Relaxed structures: Sr3V2O8

The amount of Sn in Sr3V2O8 was varied, by putting it in place of one V atom in cells of 52 and 26 atoms. In each cell the atoms and the lattice relaxed.

Sn substituting for V in Sr3V2O8 (R-3m), 12.5% Sn, spin-polarized, relaxed in r2SCAN:
{"group": "R3m", "cell": {"a": 11.317, "c": 20.15}, "sites": [["O", "3a", 0, 0, 0.3219], ["O", "3a", 0, 0, 0.6893], ["O", "9b", 0.0115, 0.5057, 0.3216], ["O", "9b", 0.0822, 0.1644, 0.435], ["O", "9b", 0.0845, 0.1691, 0.9007], ["O", "9b", 0.1694, 0.0847, 0.0982], ["O", "9b", 0.1706, 0.3412, 0.0112], ["O", "9b", 0.1868, 0.0934, 0.5633], ["O", "18c", 0.0016, 0.2518, 0.7691], ["O", "18c", 0.089, 0.42, 0.8976], ["Sn", "3a", 0, 0, 0.5933], ["Sr", "3a", 0, 0, 0.2012], ["Sr", "3a", 0, 0, 0.8041], ["Sr", "3a", 0, 0, 0.9997], ["Sr", "9b", 0.0018, 0.5009, 0.2011], ["Sr", "9b", 0.0029, 0.5015, 0.7977], ["Sr", "9b", 0.0064, 0.5032, 0.9998], ["V", "3a", 0, 0, 0.4061], ["V", "9b", 0.0034, 0.5017, 0.4058], ["V", "9b", 0.168, 0.3361, 0.9272]]}

Sn substituting for V in Sr3V2O8 (R-3m), 12.5% Sn, spin-polarized, relaxed in PBEsol:
{"group": "R3m", "cell": {"a": 11.253, "c": 20.024}, "sites": [["O", "3a", 0, 0, 0.3216], ["O", "3a", 0, 0, 0.69], ["O", "9b", 0.0107, 0.5053, 0.3211], ["O", "9b", 0.0827, 0.1654, 0.4353], ["O", "9b", 0.0841, 0.1683, 0.9006], ["O", "9b", 0.1682, 0.0841, 0.0984], ["O", "9b", 0.171, 0.3421, 0.0116], ["O", "9b", 0.1885, 0.0942, 0.5629], ["O", "18c", 0.0007, 0.2518, 0.7694], ["O", "18c", 0.0889, 0.4209, 0.8973], ["Sn", "3a", 0, 0, 0.5935], ["Sr", "3a", 0, 0, 0.2012], ["Sr", "3a", 0, 0, 0.804], ["Sr", "3a", 0, 0, 0.9997], ["Sr", "9b", 0.0021, 0.501, 0.2009], ["Sr", "9b", 0.0035, 0.5017, 0.7977], ["Sr", "9b", 0.0063, 0.5031, 0.9998], ["V", "3a", 0, 0, 0.4062], ["V", "9b", 0.0032, 0.5016, 0.4058], ["V", "9b", 0.1682, 0.3363, 0.9271]]}

Sn substituting for V in Sr3V2O8 (R-3m), 25% Sn, spin-polarized, relaxed in r2SCAN:
26
Lattice="-2.8218 4.8876 0 2.8218 4.8876 0 0 -3.2584 -13.6234" pbc="T T T"
Sr 0 6.517 -13.608
O 0 3.258 -13.374
V 0 0 -12.132
O 0 -1.618 -11.567
O -1.401 0.809 -11.567
O 1.401 0.809 -11.567
Sr 0 3.258 -10.95
Sr 0 6.517 -9.589
O 0 1.604 -8.911
O -1.433 4.086 -8.911
O 1.433 4.086 -8.911
V 0 0 -8.308
O 0 6.517 -7.302
Sr 0 3.258 -6.944
O 0 0 -6.59
Sn 0 6.517 -5.415
O -1.28 2.519 -4.636
O 1.28 2.519 -4.636
O 0 4.736 -4.636
Sr 0 0 -4.061
Sr 0 3.258 -2.595
O -1.398 5.71 -2.023
O 1.398 5.71 -2.023
O 0 8.131 -2.023
V 0 6.517 -1.445
O 0 3.258 -0.195

Sn substituting for V in Sr3V2O8 (R-3m), 25% Sn, spin-polarized, relaxed in PBEsol:
26
Lattice="-2.8094 4.8661 0 2.8094 4.8661 0 0 -3.2441 -13.5189" pbc="T T T"
Sr 0 6.488 -13.502
O 0 3.244 -13.262
V 0 0 -12.037
O 0 -1.62 -11.476
O -1.403 0.81 -11.476
O 1.403 0.81 -11.476
Sr 0 3.244 -10.859
Sr 0 6.488 -9.517
O 0 1.605 -8.847
O -1.42 4.064 -8.847
O 1.42 4.064 -8.847
V 0 0 -8.243
O 0 6.488 -7.252
Sr 0 3.244 -6.874
O 0 0 -6.525
Sn 0 6.488 -5.357
O -1.255 2.52 -4.607
O 1.255 2.52 -4.607
O 0 4.693 -4.607
Sr 0 0 -4.029
Sr 0 3.244 -2.579
O -1.399 5.68 -2.014
O 1.399 5.68 -2.014
O 0 8.104 -2.014
V 0 6.488 -1.437
O 0 3.244 -0.203
